Relaxed structures: Sc5SiSeS3

Biaxial strain was applied to Sc5SiSeS3 in the (010) plane. Positive strain is tensile. Indices refer to the conventional cell of the ordered crystal (Cm). On the tetragonal axes of the simpler crystal in which S and Se aren't told apart, (010) is of the type {001}. The atoms and the rest of the lattice relaxed, so that the only stress is the imposed one.

Sc5SiSeS3 (Cm), -1.2% biaxial strain in the (010) plane, relaxed in r2SCAN:
{"group": "Cm", "cell": {"a": 11.763, "b": 5.336, "c": 8.31, "beta": 134.95}, "sites": [["S", "2a", 0.2011, 0.5, 0.6022], ["S", "2a", 0.3023, 0, 0.3994], ["S", "2a", 0.3996, 0.5, 0.2033], ["Sc", "2a", 0.0979, 0.5, 0.8017], ["Sc", "2a", 0.2046, 0, 0.5973], ["Sc", "2a", 0.2898, 0.5, 0.3854], ["Sc", "2a", 0.4105, 0, 0.2105], ["Sc", "2a", 0.4973, 0.5, 0.0053], ["Se", "2a", 0.0997, 0, 0.7981], ["Si", "2a", 0.4972, 0, 0.9966]]}

Sc5SiSeS3 (Cm), -1.2% biaxial strain in the (010) plane, relaxed in PBEsol:
{"group": "Cm", "cell": {"a": 11.605, "b": 5.27, "c": 8.202, "beta": 134.95}, "sites": [["S", "2a", 0.2025, 0.5, 0.6031], ["S", "2a", 0.3018, 0, 0.3994], ["S", "2a", 0.3982, 0.5, 0.2016], ["Sc", "2a", 0.0986, 0.5, 0.7989], ["Sc", "2a", 0.2011, 0, 0.5927], ["Sc", "2a", 0.2923, 0.5, 0.3887], ["Sc", "2a", 0.4104, 0, 0.2134], ["Sc", "2a", 0.4975, 0.5, 0.0061], ["Se", "2a", 0.1008, 0, 0.8002], ["Si", "2a", 0.4968, 0, 0.9959]]}

Sc5SiSeS3 (Cm), -1.2% biaxial strain in the (010) plane, relaxed in HSE06:
{"group": "Cm", "cell": {"a": 11.718, "b": 5.319, "c": 8.28, "beta": 134.94}, "sites": [["S", "2a", 0.2012, 0.5, 0.6026], ["S", "2a", 0.3027, 0, 0.3995], ["S", "2a", 0.3995, 0.5, 0.2037], ["Sc", "2a", 0.0979, 0.5, 0.8017], ["Sc", "2a", 0.2044, 0, 0.5969], ["Sc", "2a", 0.2895, 0.5, 0.385], ["Sc", "2a", 0.411, 0, 0.2109], ["Sc", "2a", 0.4973, 0.5, 0.0058], ["Se", "2a", 0.0996, 0, 0.7978], ["Si", "2a", 0.4969, 0, 0.9962]]}

Sc5SiSeS3 (Cm), -2.4% biaxial strain in the (010) plane, relaxed in r2SCAN:
{"group": "Cm", "cell": {"a": 11.62, "b": 5.355, "c": 8.209, "beta": 134.95}, "sites": [["S", "2a", 0.2016, 0.5, 0.6027], ["S", "2a", 0.3021, 0, 0.3993], ["S", "2a", 0.3992, 0.5, 0.2029], ["Sc", "2a", 0.0984, 0.5, 0.8008], ["Sc", "2a", 0.2034, 0, 0.5959], ["Sc", "2a", 0.2907, 0.5, 0.387], ["Sc", "2a", 0.41, 0, 0.2107], ["Sc", "2a", 0.4976, 0.5, 0.0057], ["Se", "2a", 0.0999, 0, 0.7988], ["Si", "2a", 0.4971, 0, 0.9963]]}

Sc5SiSeS3 (Cm), -2.4% biaxial strain in the (010) plane, relaxed in PBEsol:
{"group": "Cm", "cell": {"a": 11.464, "b": 5.286, "c": 8.103, "beta": 134.95}, "sites": [["S", "2a", 0.203, 0.5, 0.6035], ["S", "2a", 0.3016, 0, 0.3993], ["S", "2a", 0.3978, 0.5, 0.2011], ["Sc", "2a", 0.0989, 0.5, 0.7981], ["Sc", "2a", 0.2, 0, 0.5917], ["Sc", "2a", 0.2931, 0.5, 0.39], ["Sc", "2a", 0.41, 0, 0.2135], ["Sc", "2a", 0.4979, 0.5, 0.0064], ["Se", "2a", 0.101, 0, 0.8009], ["Si", "2a", 0.4967, 0, 0.9956]]}

Sc5SiSeS3 (Cm), -2.4% biaxial strain in the (010) plane, relaxed in HSE06:
{"group": "Cm", "cell": {"a": 11.576, "b": 5.339, "c": 8.179, "beta": 134.94}, "sites": [["S", "2a", 0.2017, 0.5, 0.6031], ["S", "2a", 0.3024, 0, 0.3993], ["S", "2a", 0.3991, 0.5, 0.2031], ["Sc", "2a", 0.0984, 0.5, 0.8007], ["Sc", "2a", 0.2031, 0, 0.5954], ["Sc", "2a", 0.2905, 0.5, 0.3867], ["Sc", "2a", 0.4104, 0, 0.2111], ["Sc", "2a", 0.4977, 0.5, 0.0062], ["Se", "2a", 0.0998, 0, 0.7986], ["Si", "2a", 0.4968, 0, 0.9959]]}

Sc5SiSeS3 (Cm), -3.6% biaxial strain in the (010) plane, relaxed in r2SCAN:
{"group": "Cm", "cell": {"a": 11.477, "b": 5.373, "c": 8.108, "beta": 134.95}, "sites": [["S", "2a", 0.2021, 0.5, 0.6031], ["S", "2a", 0.3019, 0, 0.3992], ["S", "2a", 0.3988, 0.5, 0.2024], ["Sc", "2a", 0.0988, 0.5, 0.8], ["Sc", "2a", 0.2022, 0, 0.5947], ["Sc", "2a", 0.2915, 0.5, 0.3883], ["Sc", "2a", 0.4096, 0, 0.2109], ["Sc", "2a", 0.4979, 0.5, 0.0061], ["Se", "2a", 0.1001, 0, 0.7994], ["Si", "2a", 0.497, 0, 0.996]]}

Sc5SiSeS3 (Cm), -3.6% biaxial strain in the (010) plane, relaxed in PBEsol:
{"group": "Cm", "cell": {"a": 11.323, "b": 5.3, "c": 8.003, "beta": 134.95}, "sites": [["S", "2a", 0.2034, 0.5, 0.6037], ["S", "2a", 0.3015, 0, 0.3993], ["S", "2a", 0.3974, 0.5, 0.2005], ["Sc", "2a", 0.0992, 0.5, 0.7974], ["Sc", "2a", 0.1991, 0, 0.5908], ["Sc", "2a", 0.2938, 0.5, 0.3911], ["Sc", "2a", 0.4097, 0, 0.2137], ["Sc", "2a", 0.4982, 0.5, 0.0067], ["Se", "2a", 0.1012, 0, 0.8014], ["Si", "2a", 0.4966, 0, 0.9953]]}

Sc5SiSeS3 (Cm), -3.6% biaxial strain in the (010) plane, relaxed in HSE06:
{"group": "Cm", "cell": {"a": 11.434, "b": 5.357, "c": 8.078, "beta": 134.94}, "sites": [["S", "2a", 0.2023, 0.5, 0.6034], ["S", "2a", 0.3022, 0, 0.3992], ["S", "2a", 0.3987, 0.5, 0.2025], ["Sc", "2a", 0.0989, 0.5, 0.7999], ["Sc", "2a", 0.2019, 0, 0.5941], ["Sc", "2a", 0.2914, 0.5, 0.3882], ["Sc", "2a", 0.4099, 0, 0.2113], ["Sc", "2a", 0.498, 0.5, 0.0065], ["Se", "2a", 0.1, 0, 0.7993], ["Si", "2a", 0.4968, 0, 0.9956]]}

Sc5SiSeS3 (Cm), -3.6% biaxial strain in the (010) plane, other dimensions held, relaxed in r2SCAN:
{"group": "Cm", "cell": {"a": 11.477, "b": 5.317, "c": 8.108, "beta": 134.95}, "sites": [["S", "2a", 0.2021, 0.5, 0.603], ["S", "2a", 0.302, 0, 0.3992], ["S", "2a", 0.3988, 0.5, 0.2024], ["Sc", "2a", 0.0988, 0.5, 0.8001], ["Sc", "2a", 0.2022, 0, 0.5947], ["Sc", "2a", 0.2915, 0.5, 0.3882], ["Sc", "2a", 0.4097, 0, 0.211], ["Sc", "2a", 0.4979, 0.5, 0.0059], ["Se", "2a", 0.1002, 0, 0.7994], ["Si", "2a", 0.497, 0, 0.996]]}

Sc5SiSeS3 (Cm), -3.6% biaxial strain in the (010) plane, other dimensions held, relaxed in PBEsol:
{"group": "Cm", "cell": {"a": 11.323, "b": 5.253, "c": 8.003, "beta": 134.95}, "sites": [["S", "2a", 0.2034, 0.5, 0.6037], ["S", "2a", 0.3015, 0, 0.3993], ["S", "2a", 0.3974, 0.5, 0.2005], ["Sc", "2a", 0.0991, 0.5, 0.7974], ["Sc", "2a", 0.1991, 0, 0.5908], ["Sc", "2a", 0.2938, 0.5, 0.391], ["Sc", "2a", 0.4098, 0, 0.2138], ["Sc", "2a", 0.4981, 0.5, 0.0066], ["Se", "2a", 0.1013, 0, 0.8015], ["Si", "2a", 0.4966, 0, 0.9953]]}

Sc5SiSeS3 (Cm), -3.6% biaxial strain in the (010) plane, other dimensions held, relaxed in HSE06:
{"group": "Cm", "cell": {"a": 11.434, "b": 5.299, "c": 8.078, "beta": 134.94}, "sites": [["S", "2a", 0.2022, 0.5, 0.6034], ["S", "2a", 0.3022, 0, 0.3992], ["S", "2a", 0.3987, 0.5, 0.2025], ["Sc", "2a", 0.0988, 0.5, 0.7999], ["Sc", "2a", 0.2019, 0, 0.5941], ["Sc", "2a", 0.2914, 0.5, 0.3881], ["Sc", "2a", 0.41, 0, 0.2114], ["Sc", "2a", 0.498, 0.5, 0.0064], ["Se", "2a", 0.1001, 0, 0.7993], ["Si", "2a", 0.4968, 0, 0.9957]]}
